Relaxed structures: Pd5AuCu2

In Pd5AuCu2, one Cu atom in 8 was replaced by Ni, Ag or Pt. All runs used one cell of 32 atoms, in which the atoms and the lattice relaxed.

Pd5AuCu2 (I4/mmm), relaxed in PBEsol:
{"group": "I4/mmm", "cell": {"a": 5.415, "c": 7.711}, "sites": [["Au", "2b", 0, 0, 0.5], ["Cu", "4c", 0, 0.5, 0], ["Pd", "2a", 0, 0, 0], ["Pd", "8f", 0.25, 0.25, 0.25]]}

Pd5AuCu2 (I4/mmm), relaxed in r2SCAN+rVV10:
{"group": "I4/mmm", "cell": {"a": 5.424, "c": 7.754}, "sites": [["Au", "2b", 0, 0, 0.5], ["Cu", "4c", 0, 0.5, 0], ["Pd", "2a", 0, 0, 0], ["Pd", "8f", 0.25, 0.25, 0.25]]}

Pd5AuCu2 (I4/mmm), relaxed in HSE06:
{"group": "I4/mmm", "cell": {"a": 5.428, "c": 7.94}, "sites": [["Au", "2b", 0, 0, 0.5], ["Cu", "4c", 0, 0.5, 0], ["Pd", "2a", 0, 0, 0], ["Pd", "8f", 0.25, 0.25, 0.25]]}

Ni substituting for Cu in Pd5AuCu2 (I4/mmm), 1 in 8, spin-polarized, relaxed in r2SCAN:
{"group": "Fmmm", "cell": {"a": 10.899, "b": 10.909, "c": 15.572}, "sites": [["Au", "8c", 0, 0.25, 0.25], ["Au", "8g", 0.2493, 0, 0], ["Cu", "4a", 0, 0, 0], ["Cu", "8e", 0.25, 0.25, 0], ["Cu", "8f", 0.25, 0.25, 0.25], ["Cu", "8i", 0, 0, 0.2498], ["Ni", "4b", 0, 0, 0.5], ["Pd", "8d", 0.25, 0, 0.25], ["Pd", "8h", 0, 0.2476, 0.5], ["Pd", "32p", 0.1248, 0.1252, 0.1248], ["Pd", "32p", 0.125, 0.1247, 0.3751]]}

Ni substituting for Cu in Pd5AuCu2 (I4/mmm), 1 in 8, spin-polarized, relaxed in PBEsol:
{"group": "Fmmm", "cell": {"a": 10.81, "b": 10.818, "c": 15.434}, "sites": [["Au", "8c", 0, 0.25, 0.25], ["Au", "8g", 0.249, 0, 0.5], ["Cu", "4a", 0, 0, 0], ["Cu", "8e", 0.25, 0.25, 0], ["Cu", "8f", 0.25, 0.25, 0.25], ["Cu", "8i", 0, 0, 0.2496], ["Ni", "4b", 0, 0, 0.5], ["Pd", "8d", 0.25, 0, 0.25], ["Pd", "8h", 0, 0.2484, 0.5], ["Pd", "32p", 0.1246, 0.1247, 0.3751], ["Pd", "32p", 0.125, 0.1251, 0.1247]]}

Ni substituting for Cu in Pd5AuCu2 (I4/mmm), 1 in 8, spin-polarized, relaxed in r2SCAN+rVV10:
{"group": "Fmmm", "cell": {"a": 10.847, "b": 10.856, "c": 15.498}, "sites": [["Au", "8c", 0, 0.25, 0.25], ["Au", "8g", 0.2494, 0, 0], ["Cu", "4a", 0, 0, 0], ["Cu", "8e", 0.25, 0.25, 0], ["Cu", "8f", 0.25, 0.25, 0.25], ["Cu", "8i", 0, 0, 0.2498], ["Ni", "4b", 0, 0, 0.5], ["Pd", "8d", 0.25, 0, 0.25], ["Pd", "8h", 0, 0.2478, 0.5], ["Pd", "32p", 0.1248, 0.1252, 0.1248], ["Pd", "32p", 0.125, 0.1247, 0.3751]]}

Ag substituting for Cu in Pd5AuCu2 (I4/mmm), 1 in 8, relaxed in r2SCAN:
{"group": "Fmmm", "cell": {"a": 10.938, "b": 10.949, "c": 15.636}, "sites": [["Ag", "4b", 0, 0, 0.5], ["Au", "8d", 0.25, 0, 0.25], ["Au", "8h", 0, 0.2454, 0], ["Cu", "4a", 0, 0, 0], ["Cu", "8e", 0.25, 0.25, 0], ["Cu", "8f", 0.25, 0.25, 0.25], ["Cu", "8i", 0, 0, 0.2512], ["Pd", "8c", 0, 0.25, 0.25], ["Pd", "8g", 0.2453, 0, 0], ["Pd", "32p", 0.1244, 0.1244, 0.126], ["Pd", "32p", 0.127, 0.1273, 0.3735]]}

Ag substituting for Cu in Pd5AuCu2 (I4/mmm), 1 in 8, relaxed in PBEsol:
{"group": "Fmmm", "cell": {"a": 10.865, "b": 10.875, "c": 15.473}, "sites": [["Ag", "4b", 0, 0, 0.5], ["Au", "8d", 0.25, 0, 0.25], ["Au", "8h", 0, 0.2458, 0], ["Cu", "4a", 0, 0, 0], ["Cu", "8e", 0.25, 0.25, 0], ["Cu", "8f", 0.25, 0.25, 0.25], ["Cu", "8i", 0, 0, 0.2511], ["Pd", "8c", 0, 0.25, 0.25], ["Pd", "8g", 0.2457, 0, 0], ["Pd", "32p", 0.1244, 0.1244, 0.1259], ["Pd", "32p", 0.1268, 0.1271, 0.3736]]}

Ag substituting for Cu in Pd5AuCu2 (I4/mmm), 1 in 8, relaxed in r2SCAN+rVV10:
{"group": "Fmmm", "cell": {"a": 10.886, "b": 10.897, "c": 15.558}, "sites": [["Ag", "4b", 0, 0, 0.5], ["Au", "8d", 0.25, 0, 0.25], ["Au", "8h", 0, 0.2455, 0], ["Cu", "4a", 0, 0, 0], ["Cu", "8e", 0.25, 0.25, 0], ["Cu", "8f", 0.25, 0.25, 0.25], ["Cu", "8i", 0, 0, 0.2512], ["Pd", "8c", 0, 0.25, 0.25], ["Pd", "8g", 0.2454, 0, 0], ["Pd", "32p", 0.1244, 0.1244, 0.126], ["Pd", "32p", 0.1269, 0.1272, 0.3736]]}

Pt substituting for Cu in Pd5AuCu2 (I4/mmm), 1 in 8, relaxed in r2SCAN:
{"group": "Fmmm", "cell": {"a": 10.91, "b": 10.915, "c": 15.664}, "sites": [["Au", "8c", 0, 0.25, 0.25], ["Au", "8g", 0.2462, 0, 0], ["Cu", "4a", 0, 0, 0], ["Cu", "8e", 0.25, 0.25, 0], ["Cu", "8f", 0.25, 0.25, 0.25], ["Cu", "8i", 0, 0, 0.2501], ["Pd", "8d", 0.25, 0, 0.25], ["Pd", "8h", 0, 0.2482, 0], ["Pd", "32p", 0.1244, 0.1246, 0.1257], ["Pd", "32p", 0.1263, 0.1261, 0.374], ["Pt", "4b", 0, 0, 0.5]]}

Pt substituting for Cu in Pd5AuCu2 (I4/mmm), 1 in 8, relaxed in PBEsol:
{"group": "Fmmm", "cell": {"a": 10.843, "b": 10.845, "c": 15.498}, "sites": [["Au", "8d", 0.25, 0, 0.25], ["Au", "8h", 0, 0.2464, 0], ["Cu", "4a", 0, 0, 0], ["Cu", "8e", 0.25, 0.25, 0], ["Cu", "8f", 0.25, 0.25, 0.25], ["Cu", "8i", 0, 0, 0.2501], ["Pd", "8c", 0, 0.25, 0.25], ["Pd", "8g", 0.2484, 0, 0], ["Pd", "32p", 0.1247, 0.1245, 0.1256], ["Pd", "32p", 0.126, 0.1263, 0.3741], ["Pt", "4b", 0, 0, 0.5]]}

Pt substituting for Cu in Pd5AuCu2 (I4/mmm), 1 in 8, relaxed in r2SCAN+rVV10:
{"group": "Fmmm", "cell": {"a": 10.863, "b": 10.866, "c": 15.582}, "sites": [["Au", "8c", 0, 0.25, 0.25], ["Au", "8g", 0.2461, 0, 0], ["Cu", "4a", 0, 0, 0], ["Cu", "8e", 0.25, 0.25, 0], ["Cu", "8f", 0.25, 0.25, 0.25], ["Cu", "8i", 0, 0, 0.2502], ["Pd", "8d", 0.25, 0, 0.25], ["Pd", "8h", 0, 0.248, 0], ["Pd", "32p", 0.1244, 0.1246, 0.1257], ["Pd", "32p", 0.1264, 0.1261, 0.374], ["Pt", "4b", 0, 0, 0.5]]}

Pt substituting for Cu in Pd5AuCu2 (I4/mmm), 1 in 8, relaxed in HSE06:
{"group": "Fmmm", "cell": {"a": 10.843, "b": 10.874, "c": 15.957}, "sites": [["Au", "8c", 0, 0.25, 0.25], ["Au", "8g", 0.2466, 0, 0], ["Cu", "4a", 0, 0, 0], ["Cu", "8e", 0.25, 0.25, 0], ["Cu", "8f", 0.25, 0.25, 0.25], ["Cu", "8i", 0, 0, 0.2504], ["Pd", "8d", 0.25, 0, 0.25], ["Pd", "8h", 0, 0.2486, 0], ["Pd", "32p", 0.1243, 0.1246, 0.1256], ["Pd", "32p", 0.1262, 0.1259, 0.3744], ["Pt", "4b", 0, 0, 0.5]]}
